Computed properties of Ba10SrLa (I4/mmm)

This crystal was built from Ba5Ca (P4/mmm) by replacing 50% of the Ca by La in an ordered pattern, then replacing Ca by Sr.

The geometry is from PBEsol (our DFT code, 420 eV cutoff) under symmetry constraints. Values from the hybrid HSE06 (our DFT code), the machine-learned potential MACE-MPA-0 and r2SCAN (our DFT code) follow a separate relaxation.

Computing times, on virtual CPUs of a shared AMD EPYC server
Method | k-points | One run
PBEsol (our DFT code) | 5×5×5 | 88 s on 1 CPU
r2SCAN (our DFT code) | 5×5×5 | 75 s on 2 CPUs
HLE17 (VASP) | 5×5×5 | not given
HSE06 (our DFT code) | 5×5×5 | 76 s on 16 CPUs
MACE-MPA-0 | n/a | under 1 s on 1 CPU
One run is the wall time to compute the 12-atom cell from scratch, at fixed geometry with those k-points, plus any analysis of its bands, orbitals and charges, which differs between methods.

HSE06 tends to make a metal's bands too wide and its moments too large, so a GGA is often nearer to measurement. The density of states is a broadened average over interpolated bands, and can be 20% or more from the value at the Fermi level itself.

Property | PBEsol | HSE06 | MACE-MPA-0 | r2SCAN
Formation energy (eV/atom) | 0.051 | 0.051 | 0.053 | 0.050
Volume per atom (Å³) | 54.58 | 62.78 | 58.46 | 60.88
Bulk modulus (GPa) | n/a | n/a | 13 | 9
Density of states within 0.4 eV of E_F (states/eV per atom) | 1.48 | 1.21 | n/a | 1.43
Shear modulus (GPa) | n/a | n/a | 6 | 6
Debye temperature from elasticity (K) | n/a | n/a | 104 | 112
Highest phonon at Γ (cm⁻¹) | 90 | n/a | 90 | 86

It has no band gap in PBEsol. It has none in HSE06 either.

At 0 K, PBEsol finds no imaginary vibration at the zone centre. In PBEsol it is unstable against its elements.

The crystal is tetragonal, I4/mmm (No. 139), with a = 6.710 Å, c = 29.093 Å. Its sites are La 2b (0, 0, 1/2); Sr 2a (0, 0, 0); Ba 4d (0, 1/2, 1/4), 8g (0, 1/2, 0.0759), 4e (0, 0, 0.3389), 4e (0, 0, 0.1636).